Relaxed structures: Hf3ZrRh2

In Hf3ZrRh2, a fraction x of the Zr atoms was replaced by Ti. Every composition used one cell of 12 atoms with 2 of these sites, and the atoms and the lattice relaxed.

Hf3ZrRh2 (P4mm), relaxed in optB88-vdW (VASP):
{"group": "P4mm", "cell": {"a": 3.271, "c": 10.55}, "sites": [["Hf", "1a", 0, 0, 0.4972], ["Hf", "1b", 0.5, 0.5, 0.0006], ["Hf", "1b", 0.5, 0.5, 0.3093], ["Rh", "1a", 0, 0, 0.1532], ["Rh", "1b", 0.5, 0.5, 0.6498], ["Zr", "1a", 0, 0, 0.8098]]}

Hf3ZrRh2 (P4mm), relaxed in mBEEF (VASP):
{"group": "P4mm", "cell": {"a": 3.228, "c": 10.53}, "sites": [["Hf", "1a", 0, 0, 0.4965], ["Hf", "1b", 0.5, 0.5, 0.0017], ["Hf", "1b", 0.5, 0.5, 0.3097], ["Rh", "1a", 0, 0, 0.1538], ["Rh", "1b", 0.5, 0.5, 0.6479], ["Zr", "1a", 0, 0, 0.8103]]}

Hf3ZrRh2 (P4mm), relaxed in HISS (our DFT code):
{"group": "P4mm", "cell": {"a": 3.23, "c": 10.776}, "sites": [["Hf", "1a", 0, 0, 0.3093], ["Hf", "1a", 0, 0, 0.9996], ["Hf", "1b", 0.5, 0.5, 0.4973], ["Rh", "1a", 0, 0, 0.6508], ["Rh", "1b", 0.5, 0.5, 0.1532], ["Zr", "1b", 0.5, 0.5, 0.8097]]}

Hf6ZrTiRh4 (I4mm), relaxed in PBEsol (our DFT code):
{"group": "I4mm", "cell": {"a": 4.548, "c": 20.688}, "sites": [["Hf", "2a", 0, 0, 0.2507], ["Hf", "2a", 0, 0, 0.7494], ["Hf", "4b", 0, 0.5, 0.1542], ["Hf", "4b", 0, 0.5, 0.4969], ["Rh", "2a", 0, 0, 0.074], ["Rh", "2a", 0, 0, 0.5754], ["Rh", "4b", 0, 0.5, 0.3292], ["Ti", "2a", 0, 0, 0.4054], ["Zr", "2a", 0, 0, 0.9044]]}

Hf6ZrTiRh4 (I4mm), relaxed in optB88-vdW (VASP):
{"group": "I4mm", "cell": {"a": 4.584, "c": 20.933}, "sites": [["Hf", "2a", 0, 0, 0.2507], ["Hf", "2a", 0, 0, 0.7492], ["Hf", "4b", 0, 0.5, 0.1544], ["Hf", "4b", 0, 0.5, 0.497], ["Rh", "2a", 0, 0, 0.074], ["Rh", "2a", 0, 0, 0.5755], ["Rh", "4b", 0, 0.5, 0.3287], ["Ti", "2a", 0, 0, 0.406], ["Zr", "2a", 0, 0, 0.9043]]}

Hf6ZrTiRh4 (I4mm), relaxed in mBEEF (VASP):
{"group": "I4mm", "cell": {"a": 4.525, "c": 20.863}, "sites": [["Hf", "2a", 0, 0, 0.2501], ["Hf", "2a", 0, 0, 0.749], ["Hf", "4b", 0, 0.5, 0.1546], ["Hf", "4b", 0, 0.5, 0.4975], ["Rh", "2a", 0, 0, 0.0744], ["Rh", "2a", 0, 0, 0.5758], ["Rh", "4b", 0, 0.5, 0.328], ["Ti", "2a", 0, 0, 0.4058], ["Zr", "2a", 0, 0, 0.9047]]}

Hf6ZrTiRh4 (I4mm), relaxed in HSE06 (our DFT code):
{"group": "I4mm", "cell": {"a": 4.546, "c": 21.256}, "sites": [["Hf", "2a", 0, 0, 0.2507], ["Hf", "2a", 0, 0, 0.7496], ["Hf", "4b", 0, 0.5, 0.1542], ["Hf", "4b", 0, 0.5, 0.4968], ["Rh", "2a", 0, 0, 0.074], ["Rh", "2a", 0, 0, 0.5752], ["Rh", "4b", 0, 0.5, 0.3291], ["Ti", "2a", 0, 0, 0.4062], ["Zr", "2a", 0, 0, 0.9039]]}

Hf6ZrTiRh4 (I4mm), relaxed in HISS (our DFT code):
{"group": "I4mm", "cell": {"a": 4.522, "c": 21.403}, "sites": [["Hf", "2a", 0, 0, 0.2505], ["Hf", "2a", 0, 0, 0.7494], ["Hf", "4b", 0, 0.5, 0.1544], ["Hf", "4b", 0, 0.5, 0.4967], ["Rh", "2a", 0, 0, 0.0742], ["Rh", "2a", 0, 0, 0.5752], ["Rh", "4b", 0, 0.5, 0.3289], ["Ti", "2a", 0, 0, 0.4068], ["Zr", "2a", 0, 0, 0.9038]]}

Hf3TiRh2 (P4mm), relaxed in PBEsol (our DFT code):
{"group": "P4mm", "cell": {"a": 3.186, "c": 10.26}, "sites": [["Hf", "1a", 0, 0, 0.5034], ["Hf", "1b", 0.5, 0.5, 0.3079], ["Hf", "1b", 0.5, 0.5, 0.9872], ["Rh", "1a", 0, 0, 0.1454], ["Rh", "1b", 0.5, 0.5, 0.6661], ["Ti", "1a", 0, 0, 0.81]]}

Hf3TiRh2 (P4mm), relaxed in mBEEF (VASP):
{"group": "P4mm", "cell": {"a": 3.169, "c": 10.339}, "sites": [["Hf", "1a", 0, 0, 0.5023], ["Hf", "1b", 0.5, 0.5, 0.3087], ["Hf", "1b", 0.5, 0.5, 0.9883], ["Rh", "1a", 0, 0, 0.1466], ["Rh", "1b", 0.5, 0.5, 0.6637], ["Ti", "1a", 0, 0, 0.8102]]}
